Crystal record: ZrCuAl (P-6m2)

This crystal was built from ZrCuGa (P-6m2) by replacing Ga by Al.

Structure relaxed by r2SCAN in our DFT code. Relaxed separately: the hybrid HSE06 (our DFT code).

Computing times, on virtual CPUs of a shared AMD EPYC server
Method | k-points | One run
r2SCAN (our DFT code) | 10×10×6 | 43 s on 1 CPU
SCAN (GPAW) | 10×10×6 | not given
HSE06 (our DFT code) | 8×8×5 | 40 s on 4 CPUs
One run is the wall time to compute the 6-atom cell from scratch, at fixed geometry with those k-points, plus any analysis of its bands, orbitals and charges, which differs between methods.

The plasma energy is the unscreened one, from the bands' slopes on the Fermi surface, which was sampled on a fine grid of its own, and not on the k-mesh. It is not the plasmon's energy, which is shifted by transitions between bands. Among metals that have been measured, Drude fits to optical data mostly come within 10% of such values for simple and noble metals. They are up to about 40% lower for transition metals and their compounds, and lower still for strongly correlated ones. The mean over directions is a root mean square, and can be far from the value in any one direction: here the values in the basal plane and along c differ by a factor of up to 1.6. The resistivity is only the part that phonons cause in a perfect, ordered crystal, by the Boltzmann equation with harmonic phonons and no thermal expansion. In tests, half of 74 compounds measured 1.1 to 2 times r2SCAN's value, or 1.2 to 2.1 times PBEsol's, in part from their defects. A quarter measured more, carbides often several times as much, and a few about a third less than was computed. The mean over directions is the inverse of the mean conductivity, and is near a polycrystal's value. HSE06 tends to make a metal's bands too wide and its moments too large, so a GGA is often nearer to measurement.

The crystal is hexagonal (P-6m2). Its primitive cell in POSCAR format:
ZrCuAl
1.0
4.2134 0 0
-2.1067 3.6489 0
0 0 6.5813
Cu Al Zr
2 2 2
Direct
0.3333 0.6667 0.2134
0.3333 0.6667 0.7866
0.6667 0.3333 0.2612
0.6667 0.3333 0.7388
0 0 0
0 0 0.5

At 0 K, r2SCAN finds no imaginary vibration in a supercell of 192 atoms. The machine-learned potential SevenNet-0 relaxes the crystal into a higher symmetry, or very nearly so.

Property | Method and value
Formation energy (eV/atom) | r2SCAN gives −0.432, HSE06 gives −0.421
Volume per atom (Å³) | r2SCAN gives 16.86, HSE06 gives 16.92
Resistivity from phonons at 300 K (mean over directions), in μΩ cm | r2SCAN gives 44.9
Drude plasma energy (mean over directions), in eV | r2SCAN gives 2.53

It has no band gap in r2SCAN, and the states at the Fermi level are mainly Zr d. It has none in HSE06 either. In VASP, PBEsol gives a Drude plasma energy (mean over directions) of 3.50 eV (while in our DFT code it gives 2.95 eV). PBEsol in our DFT code disagrees on the resistivity from phonons at 300 K (mean over directions), giving 61.2 μΩ cm. TM in the program VASP has no result, as its relaxation didn't settle in 14 steps.